Relaxed structures: AgCu2Sn

A uniaxial stress strained AgCu2Sn along [001]. Positive strain is tensile. Indices refer to the conventional cell of the ordered crystal (Pmm2). The atoms and the rest of the lattice relaxed, so that the only stress is the imposed one.

AgCu2Sn (Pmm2), -0.75% uniaxial strain along [001], relaxed in PBEsol (VASP):
{"group": "Pmm2", "cell": {"a": 4.427, "b": 5.609, "c": 4.952}, "sites": [["Ag", "2g", 0, 0.2506, 0.1522], ["Cu", "1b", 0, 0.5, 0.6874], ["Cu", "1c", 0.5, 0, 0.3142], ["Cu", "2h", 0.5, 0.2511, 0.8371], ["Sn", "1a", 0, 0, 0.6574], ["Sn", "1d", 0.5, 0.5, 0.3624]]}

AgCu2Sn (Pmm2), -1.5% uniaxial strain along [001], relaxed in PBEsol (VASP):
{"group": "Pmm2", "cell": {"a": 4.437, "b": 5.629, "c": 4.914}, "sites": [["Ag", "2g", 0, 0.2508, 0.1531], ["Cu", "1b", 0, 0.5, 0.686], ["Cu", "1c", 0.5, 0, 0.3155], ["Cu", "2h", 0.5, 0.2507, 0.8367], ["Sn", "1a", 0, 0, 0.6586], ["Sn", "1d", 0.5, 0.5, 0.3604]]}

AgCu2Sn (Pmm2), -2.25% uniaxial strain along [001], relaxed in PBEsol (VASP):
{"group": "Pmm2", "cell": {"a": 4.445, "b": 5.65, "c": 4.877}, "sites": [["Ag", "2g", 0, 0.251, 0.154], ["Cu", "1b", 0, 0.5, 0.6846], ["Cu", "1c", 0.5, 0, 0.3166], ["Cu", "2h", 0.5, 0.2499, 0.8363], ["Sn", "1a", 0, 0, 0.6597], ["Sn", "1d", 0.5, 0.5, 0.3586]]}

AgCu2Sn (Pmm2), -2.25% uniaxial strain along [001], other dimensions held, relaxed in PBEsol (VASP):
{"group": "Pmm2", "cell": {"a": 4.416, "b": 5.593, "c": 4.877}, "sites": [["Ag", "2g", 0, 0.2508, 0.1535], ["Cu", "1b", 0, 0.5, 0.6846], ["Cu", "1c", 0.5, 0, 0.3175], ["Cu", "2h", 0.5, 0.2503, 0.8364], ["Sn", "1a", 0, 0, 0.6588], ["Sn", "1d", 0.5, 0.5, 0.3594]]}
